Crystal record: ZrW2Mo (P2/m)

The starting structure is that of TaW (Cmmm), with Ta replaced by equal parts of Zr and Mo in one ordered arrangement.

Method
PBE: plane-wave DFT (GPAW), gave the structure
PET-OMat-S: machine-learned potential, relaxed for itself

Computing times, on virtual CPUs of a shared server
Method | k-points | One run
PBE (GPAW) | 14×9×8 | 3.9 min on 2 CPUs
SCAN (VASP) | 14×9×8 | not given
PET-OMat-S | n/a | under 1 s on 1 CPU
One run is the wall time to compute the 4-atom cell from scratch, at fixed geometry with those k-points, plus any analysis of its bands, orbitals and charges, which differs between methods.

The density of states is a broadened average over interpolated bands, and can be 20% or more from the value at the Fermi level itself. The Fermi velocity is from interpolated bands, which at times puts it 10 to 20% too low. The k-mesh alone can make changes of about 3% in the density of states, so its trend here is hardly resolved.

Structure
data_ZrW2Mo
_symmetry_space_group_name_H-M 'P2/m'
_symmetry_Int_Tables_number 10
_cell_length_a 2.841
_cell_length_b 4.589
_cell_length_c 5.341
_cell_angle_alpha 90
_cell_angle_beta 100.79
_cell_angle_gamma 90
loop_
_atom_site_label
_atom_site_fract_x
_atom_site_fract_y
_atom_site_fract_z
Zr1 0.5 0 0.5
Mo1 0 0 0
W1 0.2403 0.5 0.7558

Stability
At 0 K, PBE finds no imaginary vibration at the zone centre. In PBE it is unstable against its elements.

Properties
Property | Method and value
Formation energy (eV/atom) | PBE gives 0.074, PET-OMat-S gives 0.075
Volume per atom (Å³) | PBE gives 17.10, PET-OMat-S gives 17.18
Bulk modulus (GPa) | PBE gives 219, PET-OMat-S gives 212
Density of states at E_F (states/eV per atom) | PBE gives 0.79
Shear modulus (GPa) | PBE gives 79, PET-OMat-S gives 72
Debye temperature from elasticity (K) | PBE gives 313, PET-OMat-S gives 301
Highest phonon at Γ (cm⁻¹) | PBE gives 254, PET-OMat-S gives 251
Mean Fermi velocity (10⁵ m/s) | PBE gives 4.9

It has no band gap in PBE, and the states at the Fermi level are mainly W d, Mo d and Zr d. The force field EAM disagrees on the shear modulus, giving 106 GPa.